Relaxed structures: Hg3ZnSeTe3

In Hg3ZnSeTe3, every Hg atom was replaced by Be or Mg. Each began in the structure of Hg3ZnSeTe3, and the atoms and the lattice relaxed within its symmetry.

Hg3ZnSeTe3 (R3m), relaxed in r2SCAN+D3(BJ)-ATM:
{"group": "R3m", "cell": {"a": 4.475, "c": 43.964}, "sites": [["Hg", "3a", 0, 0, 0.0007], ["Hg", "3a", 0, 0, 0.2463], ["Hg", "3a", 0, 0, 0.5004], ["Se", "3a", 0, 0, 0.186], ["Te", "3a", 0, 0, 0.436], ["Te", "3a", 0, 0, 0.6918], ["Te", "3a", 0, 0, 0.9371], ["Zn", "3a", 0, 0, 0.7517]]}

Be3ZnSeTe3 (R3m), relaxed in r2SCAN:
{"group": "R3m", "cell": {"a": 4.003, "c": 39.314}, "sites": [["Be", "3a", 0, 0, 0.0038], ["Be", "3a", 0, 0, 0.4937], ["Be", "3a", 0, 0, 0.7539], ["Se", "3a", 0, 0, 0.8106], ["Te", "3a", 0, 0, 0.0659], ["Te", "3a", 0, 0, 0.3164], ["Te", "3a", 0, 0, 0.5556], ["Zn", "3a", 0, 0, 0.25]]}

Be3ZnSeTe3 (R3m), relaxed in PBEsol:
{"group": "R3m", "cell": {"a": 3.968, "c": 39.006}, "sites": [["Be", "3a", 0, 0, 0.0039], ["Be", "3a", 0, 0, 0.4935], ["Be", "3a", 0, 0, 0.7538], ["Se", "3a", 0, 0, 0.8107], ["Te", "3a", 0, 0, 0.066], ["Te", "3a", 0, 0, 0.3166], ["Te", "3a", 0, 0, 0.5554], ["Zn", "3a", 0, 0, 0.2502]]}

Be3ZnSeTe3 (R3m), relaxed in r2SCAN+D3(BJ)-ATM:
{"group": "R3m", "cell": {"a": 3.983, "c": 39.145}, "sites": [["Be", "3a", 0, 0, 0.2461], ["Be", "3a", 0, 0, 0.5063], ["Be", "3a", 0, 0, 0.9962], ["Se", "3a", 0, 0, 0.1894], ["Te", "3a", 0, 0, 0.4445], ["Te", "3a", 0, 0, 0.6835], ["Te", "3a", 0, 0, 0.9341], ["Zn", "3a", 0, 0, 0.7499]]}

Mg3ZnSeTe3 (R3m), relaxed in r2SCAN (doubtful: two programs disagree under PBEsol):
{"group": "R3m", "cell": {"a": 4.412, "c": 43.429}, "sites": [["Mg", "3a", 0, 0, 0.0003], ["Mg", "3a", 0, 0, 0.2452], ["Mg", "3a", 0, 0, 0.5024], ["Se", "3a", 0, 0, 0.1859], ["Te", "3a", 0, 0, 0.4379], ["Te", "3a", 0, 0, 0.6907], ["Te", "3a", 0, 0, 0.936], ["Zn", "3a", 0, 0, 0.7517]]}

Mg3ZnSeTe3 (R3m), relaxed in PBEsol (doubtful: two programs disagree under PBEsol):
{"group": "R3m", "cell": {"a": 4.389, "c": 43.27}, "sites": [["Mg", "3a", 0, 0, 0.4977], ["Mg", "3a", 0, 0, 0.755], ["Mg", "3a", 0, 0, 0.9996], ["Se", "3a", 0, 0, 0.8144], ["Te", "3a", 0, 0, 0.0639], ["Te", "3a", 0, 0, 0.3089], ["Te", "3a", 0, 0, 0.5623], ["Zn", "3a", 0, 0, 0.2481]]}

Mg3ZnSeTe3 (R3m), relaxed in r2SCAN+D3(BJ)-ATM:
{"group": "R3m", "cell": {"a": 4.391, "c": 43.23}, "sites": [["Mg", "3a", 0, 0, 0.0003], ["Mg", "3a", 0, 0, 0.2451], ["Mg", "3a", 0, 0, 0.5025], ["Se", "3a", 0, 0, 0.1858], ["Te", "3a", 0, 0, 0.4379], ["Te", "3a", 0, 0, 0.6907], ["Te", "3a", 0, 0, 0.936], ["Zn", "3a", 0, 0, 0.7518]]}
